Relaxed structures: Pb4SnTe5

The amount of In in Pb4SnTe5 was varied, by putting it in place of one Pb atom (site 2 of 2) in cells of 30 and 10 atoms. In each cell the atoms and the lattice relaxed.

In substituting for Pb (site 2 of 2) in Pb4SnTe5 (R-3m), 8.33% In, relaxed in r2SCAN (VASP):
30
Lattice="-6.8721 -3.9676 -0.0055 6.8771 -3.9762 0.0027 2.3019 1.329 18.7203" pbc="T T T"
Sn -6.857 -3.959 0.014
Sn -2.296 -3.962 0.011
Sn 2.298 -3.984 0.013
Te 0.002 -2.65 1.79
Te -4.58 -2.644 1.808
Te 4.583 -2.649 1.793
Pb -0.017 -5.28 3.722
Pb 2.296 -1.351 3.725
Pb -2.259 -1.304 3.726
Te 2.295 -4.024 5.614
Te -2.332 -3.944 5.611
Te 0.045 0.026 5.611
In -4.577 -2.642 7.462
Pb 0.005 -2.644 7.47
Pb 4.589 -2.65 7.473
Te 0.054 -5.319 9.314
Te -2.333 -1.347 9.318
Te 2.297 -1.27 9.317
Pb -2.259 -3.98 11.214
Pb 2.301 -3.942 11.217
Pb -0.016 -0.01 11.213
Te -4.577 -2.643 13.103
Te 0.01 -2.644 13.131
Te 4.592 -2.645 13.134
Pb 0.024 -5.294 15.022
Pb -2.296 -1.326 15.016
Pb 2.304 -1.309 15.024
Te -2.276 -3.968 16.933
Te 2.303 -3.963 16.936
Te 0.006 0.003 16.932

In substituting for Pb (site 2 of 2) in Pb4SnTe5 (R-3m), 8.33% In, relaxed in PBEsol (VASP):
30
Lattice="-6.7763 -3.9123 -0.0084 6.7849 -3.9272 0.0042 2.2759 1.314 18.4597" pbc="T T T"
Sn -6.762 -3.904 0.007
Sn -2.271 -3.909 0.01
Sn 2.264 -3.94 0.014
Te -4.512 -2.605 1.785
Te 0.007 -2.615 1.764
Te 4.524 -2.613 1.768
Pb -0.022 -5.208 3.668
Pb -2.225 -1.284 3.67
Pb 2.264 -1.342 3.672
Te 2.27 -3.97 5.537
Te -2.295 -3.889 5.533
Te 0.05 0.029 5.534
In -4.512 -2.605 7.355
Pb 0.005 -2.607 7.363
Pb 4.529 -2.619 7.367
Te 0.061 -5.246 9.184
Te -2.295 -1.325 9.191
Te 2.272 -1.251 9.189
Pb -2.218 -3.931 11.052
Pb 2.271 -3.883 11.056
Pb -0.019 -0.011 11.054
Te -4.506 -2.601 12.917
Te 0.018 -2.605 12.95
Te 4.538 -2.609 12.955
Pb 0.032 -5.226 14.806
Pb -2.266 -1.308 14.807
Pb 2.275 -1.286 14.81
Te -2.233 -3.912 16.698
Te 2.281 -3.905 16.702
Te 0.015 0.009 16.698

In substituting for Pb (site 2 of 2) in Pb4SnTe5 (R-3m), 25% In, relaxed in r2SCAN (VASP):
10
Lattice="4.5268 0 0 -2.2634 -3.9203 0 0 2.6135 -18.7976" pbc="T T T"
Sn 2.263 -1.307 -18.762
Te 0 0 -16.965
Pb 2.263 1.307 -15.001
Te 2.263 -1.307 -13.091
In 0 0 -11.304
Te 2.263 1.307 -9.508
Pb 2.263 -1.307 -7.601
Te 0 0 -5.637
Pb 0 -2.614 -3.738
Te 2.263 -1.307 -1.779

In substituting for Pb (site 2 of 2) in Pb4SnTe5 (R-3m), 25% In, relaxed in PBEsol (VASP):
10
Lattice="4.4661 0 0 -2.233 -3.8677 0 0 2.5785 -18.5419" pbc="T T T"
Sn 2.233 -1.289 -18.504
Te 0 0 -16.735
Pb 2.233 1.289 -14.795
Te 2.233 -1.289 -12.911
In 0 0 -11.149
Te 2.233 1.289 -9.384
Pb 2.233 -1.289 -7.496
Te 0 0 -5.563
Pb 0 -2.578 -3.687
Te 2.233 -1.289 -1.756
